Relaxed structures: NaBS2

In NaBS2, every S atom was replaced by O, Se or Te. Each began in the structure of NaBS2, and the atoms and the lattice relaxed within its symmetry.

NaBS2 (Pmc21), relaxed in PBE (VASP):
{"group": "Pmc2_1", "cell": {"a": 3.204, "b": 4.404, "c": 12.59}, "sites": [["B", "2b", 0.5, 0.2491, 0.3108], ["Na", "2a", 0, 0.252, 0.6243], ["S", "2a", 0, 0.2499, 0.3938], ["S", "2b", 0.5, 0.248, 0.1711]]}

NaBS2 (Pmc21), relaxed in r2SCAN (GPAW):
{"group": "Pmc2_1", "cell": {"a": 3.198, "b": 4.339, "c": 12.418}, "sites": [["B", "2b", 0.5, 0.2493, 0.3109], ["Na", "2a", 0, 0.2518, 0.6245], ["S", "2a", 0, 0.25, 0.3949], ["S", "2b", 0.5, 0.2482, 0.1697]]}

NaBS2 (Pmc21), relaxed in LDA (SIESTA):
{"group": "Pmc2_1", "cell": {"a": 3.184, "b": 4.277, "c": 11.849}, "sites": [["B", "2b", 0.5, 0.2487, 0.3093], ["Na", "2a", 0, 0.2524, 0.6334], ["S", "2a", 0, 0.2494, 0.3977], ["S", "2b", 0.5, 0.2476, 0.1596]]}

NaBSe2 (Pmc21), held on the lattice of NaBS2, relaxed in PBE (VASP):
{"group": "Pmc2_1", "cell": {"a": 3.204, "b": 4.403, "c": 12.59}, "sites": [["B", "2b", 0.5, 0.2479, 0.3093], ["Na", "2a", 0, 0.2547, 0.6341], ["Se", "2a", 0, 0.2499, 0.4001], ["Se", "2b", 0.5, 0.2453, 0.1565]]}
